Relaxed structures: BaSrZr2O6

In BaSrZr2O6, every Sr atom was replaced by Ca or Pb. Each began in the structure of BaSrZr2O6, and the atoms and the lattice relaxed within its symmetry.

BaCaZr2O6 (Amm2), unstable to distortion according to a learned potential, relaxed in LDA (VASP):
{"group": "Amm2", "cell": {"a": 8.205, "b": 5.795, "c": 5.909}, "sites": [["Ba", "2a", 0, 0, 0.9951], ["Ca", "2b", 0.5, 0, 0.919], ["O", "2a", 0, 0, 0.5135], ["O", "2b", 0.5, 0, 0.5365], ["O", "8f", 0.2588, 0.2356, 0.7747], ["Zr", "4c", 0.2541, 0, 0.4975]]}

BaPbZr2O6 (Amm2), relaxed in LDA (VASP):
{"group": "Amm2", "cell": {"a": 8.265, "b": 5.846, "c": 5.914}, "sites": [["Ba", "2a", 0, 0, 0.9975], ["O", "2a", 0, 0, 0.5114], ["O", "2b", 0.5, 0, 0.5393], ["O", "8f", 0.2491, 0.2391, 0.7701], ["Pb", "2b", 0.5, 0, 0.935], ["Zr", "4c", 0.2508, 0, 0.497]]}

BaCaZr2O6 (Amm2), held on the lattice of BaSrZr2O6, relaxed in LDA (VASP):
{"group": "Amm2", "cell": {"a": 8.255, "b": 5.84, "c": 5.859}, "sites": [["Ba", "2a", 0, 0, 0.9955], ["Ca", "2b", 0.5, 0, 0.9209], ["O", "2a", 0, 0, 0.5107], ["O", "2b", 0.5, 0, 0.5344], ["O", "8f", 0.2589, 0.235, 0.7752], ["Zr", "4c", 0.2542, 0, 0.4977]]}
